Magnetic moments of Gd2Au2Al6Si3 (I4mm)

The starting structure is that of Eu2Au2Al6Si3 (I4mm), with Eu replaced by Gd.

Method
VASP relaxed the atoms and the lattice in PBE+U, with PBE PAW potentials (Al, Si, Gd, Au), a 520 eV cutoff, Gaussian smearing of 0.1 eV, U = 6 eV on Gd f and 6×6×6 k-points along the computed cell's own vectors. The spins are collinear and spin–orbit coupling is left out, so no moment has an orbital part. An atom's moment is the part within a sphere round it, so the atoms' moments needn't add up to the cell's. In a test, a search of spin orders like the one below ended with antiparallel spins for three in four known antiferromagnets, and with parallel ones for seven in eight ferromagnets.

Computing times, on virtual CPUs of a shared server
Method | k-points | Work | Runs | Total CPU time
PBE+U (VASP) | 6×6×6 | 1 cell of 13 atoms, relaxed | 7 | 25 h
A total includes any relaxation, mostly from another method's geometry, and further runs for band edges, spin states, other properties or references, whose cells and meshes can differ.

The PBE+U formation energy is against the pure elements, each relaxed by the same method, and has no fitted corrections. In a test on known compounds, such values lay typically 0.05 eV per atom from measured enthalpies, and over 0.18 in one case of ten. It doesn't show whether the crystal is stable against other compounds.

Results
Net spin moment of the 13-atom cell: PBE+U gives 14.62 μB
Formation energy: PBE+U gives −0.419 eV/atom
Volume: PBE+U gives 18.80 Å³ per atom

In PBE+U the state given has parallel spins, and no gap or one of under 0.1 eV. Its spins started with sizes of 7 μB on Gd. The crystal was first relaxed from a start with parallel spins, and two other patterns of signs were then tried at that geometry. The first state is the one given. The nearest other had antiparallel spins that cancel, and lay within 1 meV per atom of Gd of it, above or below. So small a difference leaves the true order open. The relaxation kept the symmetry of the atoms and their starting spins. Any distortions of under 0.02 Å were then averaged out.

Structure
The crystal is tetragonal (I4mm). Its 13-atom cell in POSCAR format:
Gd2Au2Al6Si3
1.0
0 -4.1397 0
-4.1397 0 0
2.0698 -2.0698 -14.2609
Al Si Gd Au
6 3 2 2
Direct
0.0556 0.4444 0.8888
0.5556 0.9444 0.8888
0.9449 0.5551 0.1102
0.4449 0.0551 0.1102
0.2494 0.2506 0.5012
0.7494 0.7506 0.5012
0.3903 0.6097 0.2193
0.6942 0.3058 0.6115
0.3037 0.6963 0.3926
0.1584 0.8416 0.6831
0.8459 0.1541 0.3081
0.9988 0.0012 0.0025
0.6087 0.3913 0.7825

Spin moments in μB, in the same order of atoms:
PBE+U: 0.00 0.00 0.00 0.00 −0.01 −0.01 −0.02 0.00 −0.01 6.93 6.96 0.00 0.00